Computed properties of In2Ga4As3N3 (Cm)

This crystal was derived from InGa2N3 (Cmc21; itself made from GaN by substitution) by replacing 50% of the N by As in an ordered pattern.

Method
PBE: plane-wave DFT (VASP), gave the structure
PET-OMat-S: machine-learned potential, relaxed for itself

Computing times, on virtual CPUs of a shared server
Method | k-points | One run
PBE (VASP) | 10×6×10 | 4.2 min on 16 CPUs
r2SCAN (VASP) | 10×6×10 | 9.1 min on 16 CPUs
PET-OMat-S | n/a | under 1 s on 1 CPU
One run is the wall time to compute the 12-atom cell from scratch, at fixed geometry with those k-points, plus any analysis of its bands, orbitals and charges, which differs between methods.

The density of states is a broadened average over interpolated bands, and can be 20% or more from the value at the Fermi level itself.

Structure
Monoclinic, Cm (No. 8), with a = 19.643 Å, b = 3.727 Å, c = 6.089 Å, β = 90.8°
N 2a (0.5455, 0, 0.872), 2a (0.4448, 0, 0.370), 2a (0.7985, 0, 0.385)
As 2a (0.1016, 0, 0.376), 2a (0.9019, 0, 0.863), 2a (0.2061, 0, 0.882)
Ga 2a (0.5363, 0, 0.537), 2a (0.0848, 0, 0.969), 2a (0.8974, 0, 0.452), 2a (0.4585, 0, 0.041)
In 2a (0.2418, 0, 0.473), 2a (0.7830, 0, 0.031)

Properties
Formation energy (eV/atom): PBE gives −0.073, PET-OMat-S gives −0.099
Volume per atom (Å³): PBE gives 18.57, PET-OMat-S gives 18.59
Bulk modulus (GPa): PET-OMat-S gives 82
Density of states within 0.4 eV of E_F (states/eV per atom): PBE gives 0.07

It has no band gap in PBE.

Stability
At 0 K, PET-OMat-S finds no imaginary vibration in a supercell of 48 atoms. Its PBE energy of mixing from InGa2N3 and InGa2As3 in the Cmc21 structure is +188 meV/atom.